Relaxed structures: Ba4Al5

In Ba4Al5, one Ba atom in 16 (10-fold site) was replaced by Cs or La. All runs used one cell of 36 atoms, in which the atoms and the lattice relaxed.

Ba4Al5 (P63/mmc), relaxed in r2SCAN:
{"group": "P6_3/mmc", "cell": {"a": 6.086, "c": 18.035}, "sites": [["Al", "4f", "1/3", "2/3", 0.1374], ["Al", "6h", 0.0155, 0.5077, 0.75], ["Ba", "4e", 0, 0, 0.1442], ["Ba", "4f", "1/3", "2/3", 0.571]]}

Ba4Al5 (P63/mmc), relaxed in PBEsol:
{"group": "P6_3/mmc", "cell": {"a": 5.986, "c": 17.711}, "sites": [["Al", "4f", "1/3", "2/3", 0.1344], ["Al", "6h", 0.014, 0.507, 0.75], ["Ba", "4e", 0, 0, 0.1428], ["Ba", "4f", "1/3", "2/3", 0.5712]]}

Ba4Al5 (P63/mmc), relaxed in r2SCAN+D4:
{"group": "P6_3/mmc", "cell": {"a": 6.063, "c": 17.973}, "sites": [["Al", "4f", "1/3", "2/3", 0.637], ["Al", "6h", 0.0152, 0.5076, 0.25], ["Ba", "4e", 0, 0, 0.1437], ["Ba", "4f", "1/3", "2/3", 0.0709]]}

Cs substituting for Ba (10-fold site) in Ba4Al5 (P63/mmc), 1 in 16, spin-polarized, relaxed in r2SCAN:
36
Lattice="6.0749 0 0 -3.0375 5.261 0 0 0 36.5778" pbc="T T T"
Cs 0 3.507 1.147
Ba 0 0 2.779
Al 3.037 1.754 2.808
Al -1.457 2.666 4.802
Al 1.457 2.666 4.802
Al 0 5.19 4.802
Ba 0 0 6.697
Al 3.037 1.754 6.848
Ba 0 3.507 8.021
Ba 3.037 1.754 10.607
Al 0 3.507 11.769
Ba 0 0 11.864
Al 3.037 0.077 13.806
Al 1.586 2.592 13.806
Al 4.489 2.592 13.806
Ba 0 0 15.744
Al 0 3.507 15.844
Ba 3.037 1.754 17.016
Ba 0 3.507 19.587
Al 3.037 1.754 20.76
Ba 0 0 20.862
Al -1.455 2.667 22.801
Al 1.455 2.667 22.801
Al 0 5.188 22.801
Ba 0 0 24.736
Al 3.037 1.754 24.838
Ba 0 3.507 26.029
Ba 3.037 1.754 28.604
Al 0 3.507 29.748
Ba 0 0 29.847
Al 3.037 0.087 31.796
Al 1.595 2.587 31.796
Al 4.48 2.587 31.796
Ba 0 0 33.676
Al 0 3.507 33.803
Ba 3.037 1.754 35.15

Cs substituting for Ba (10-fold site) in Ba4Al5 (P63/mmc), 1 in 16, spin-polarized, relaxed in PBEsol:
36
Lattice="5.9781 0 0 -2.9891 5.1772 0 0 0 35.9277" pbc="T T T"
Cs 0 3.451 1.139
Ba 0 0 2.727
Al 2.989 1.726 2.667
Al -1.435 2.623 4.688
Al 1.435 2.623 4.688
Al 0 5.108 4.688
Ba 0 0 6.55
Al 2.989 1.726 6.746
Ba 0 3.451 7.865
Ba 2.989 1.726 10.401
Al 0 3.451 11.502
Ba 0 0 11.637
Al 2.989 0.074 13.551
Al 1.559 2.551 13.551
Al 4.419 2.551 13.551
Ba 0 0 15.459
Al 0 3.451 15.596
Ba 2.989 1.726 16.707
Ba 0 3.451 19.226
Al 2.989 1.726 20.355
Ba 0 0 20.506
Al -1.432 2.624 22.404
Al 1.432 2.624 22.404
Al 0 5.105 22.404
Ba 0 0 24.314
Al 2.989 1.726 24.459
Ba 0 3.451 25.579
Ba 2.989 1.726 28.092
Al 0 3.451 29.209
Ba 0 0 29.344
Al 2.989 0.081 31.259
Al 1.565 2.548 31.259
Al 4.413 2.548 31.259
Ba 0 0 33.12
Al 0 3.451 33.288
Ba 2.989 1.726 34.505

Cs substituting for Ba (10-fold site) in Ba4Al5 (P63/mmc), 1 in 16, spin-polarized, relaxed in r2SCAN+D4 (doubtful):
36
Lattice="6.05 0 0 -3.025 5.2395 0 0 0 36.4447" pbc="T T T"
Cs 0 3.493 1.149
Ba 0 0 2.761
Al 3.025 1.746 2.788
Al -1.452 2.654 4.782
Al 1.452 2.654 4.782
Al 0 5.17 4.782
Ba 0 0 6.683
Al 3.025 1.746 6.828
Ba 0 3.493 7.995
Ba 3.025 1.746 10.565
Al 0 3.493 11.712
Ba 0 0 11.801
Al 3.025 0.074 13.751
Al 1.577 2.583 13.751
Al 4.473 2.583 13.751
Ba 0 0 15.698
Al 0 3.493 15.788
Ba 3.025 1.746 16.95
Ba 0 3.493 19.503
Al 3.025 1.746 20.674
Ba 0 0 20.78
Al -1.449 2.656 22.716
Al 1.449 2.656 22.716
Al 0 5.166 22.716
Ba 0 0 24.656
Al 3.025 1.746 24.755
Ba 0 3.493 25.939
Ba 3.025 1.746 28.489
Al 0 3.493 29.638
Ba 0 0 29.735
Al 3.025 0.084 31.686
Al 1.585 2.578 31.686
Al 4.465 2.578 31.686
Ba 0 0 33.564
Al 0 3.493 33.697
Ba 3.025 1.746 35.053

La substituting for Ba (10-fold site) in Ba4Al5 (P63/mmc), 1 in 16, relaxed in r2SCAN:
36
Lattice="6.0703 0 0 -3.0352 5.2571 0 0 0 35.735" pbc="T T T"
La 0 3.505 1.468
Ba 0 0 2.296
Al 3.035 1.752 2.25
Al -1.418 2.686 4.28
Al 1.418 2.686 4.28
Al 0 5.142 4.28
Ba 0 0 6.219
Al 3.035 1.752 6.276
Ba 0 3.505 7.604
Ba 3.035 1.752 10.11
Al 0 3.505 11.303
Ba 0 0 11.429
Al 3.035 0.076 13.34
Al 1.584 2.59 13.34
Al 4.487 2.59 13.34
Ba 0 0 15.247
Al 0 3.505 15.37
Ba 3.035 1.752 16.599
Ba 0 3.505 19.151
Al 3.035 1.752 20.348
Ba 0 0 20.458
Al -1.449 2.668 22.381
Al 1.449 2.668 22.381
Al 0 5.178 22.381
Ba 0 0 24.291
Al 3.035 1.752 24.412
Ba 0 3.505 25.625
Ba 3.035 1.752 28.153
Al 0 3.505 29.388
Ba 0 0 29.528
Al 3.035 0.056 31.429
Al 1.566 2.6 31.429
Al 4.504 2.6 31.429
Ba 0 0 33.354
Al 0 3.505 33.517
Ba 3.035 1.752 34.546

La substituting for Ba (10-fold site) in Ba4Al5 (P63/mmc), 1 in 16, relaxed in PBEsol:
36
Lattice="5.9686 0 0 -2.9843 5.169 0 0 0 35.1074" pbc="T T T"
La 0 3.446 1.419
Ba 0 0 2.225
Al 2.984 1.723 2.159
Al -1.411 2.632 4.212
Al 1.411 2.632 4.212
Al 0 5.075 4.212
Ba 0 0 6.138
Al 2.984 1.723 6.243
Ba 0 3.446 7.465
Ba 2.984 1.723 9.942
Al 0 3.446 11.05
Ba 0 0 11.201
Al 2.984 0.068 13.108
Al 1.551 2.551 13.108
Al 4.418 2.551 13.108
Ba 0 0 15.003
Al 0 3.446 15.158
Ba 2.984 1.723 16.315
Ba 0 3.446 18.826
Al 2.984 1.723 19.932
Ba 0 0 20.069
Al -1.432 2.619 21.986
Al 1.432 2.619 21.986
Al 0 5.099 21.986
Ba 0 0 23.882
Al 2.984 1.723 24.033
Ba 0 3.446 25.169
Ba 2.984 1.723 27.662
Al 0 3.446 28.819
Ba 0 0 28.984
Al 2.984 0.05 30.873
Al 1.536 2.559 30.873
Al 4.433 2.559 30.873
Ba 0 0 32.796
Al 0 3.446 32.99
Ba 2.984 1.723 33.917

La substituting for Ba (10-fold site) in Ba4Al5 (P63/mmc), 1 in 16, relaxed in r2SCAN+D4:
36
Lattice="6.0471 0 0 -3.0236 5.237 0 0 0 35.6172" pbc="T T T"
La 0 3.491 1.459
Al 3.024 1.746 2.234
Ba 0 0 2.281
Al -1.417 2.673 4.268
Al 1.417 2.673 4.268
Al 0 5.128 4.268
Ba 0 0 6.21
Al 3.024 1.746 6.268
Ba 0 3.491 7.58
Ba 3.024 1.746 10.073
Al 0 3.491 11.259
Ba 0 0 11.382
Al 3.024 0.075 13.296
Al 1.576 2.581 13.296
Al 4.471 2.581 13.296
Ba 0 0 15.204
Al 0 3.491 15.327
Ba 3.024 1.746 16.547
Ba 0 3.491 19.087
Al 3.024 1.746 20.273
Ba 0 0 20.384
Al -1.445 2.657 22.307
Al 1.445 2.657 22.307
Al 0 5.16 22.307
Ba 0 0 24.22
Al 3.024 1.746 24.338
Ba 0 3.491 25.543
Ba 3.024 1.746 28.057
Al 0 3.491 29.284
Ba 0 0 29.419
Al 3.024 0.055 31.324
Al 1.559 2.591 31.324
Al 4.488 2.591 31.324
Ba 0 0 33.251
Al 0 3.491 33.414
Ba 3.024 1.746 34.429
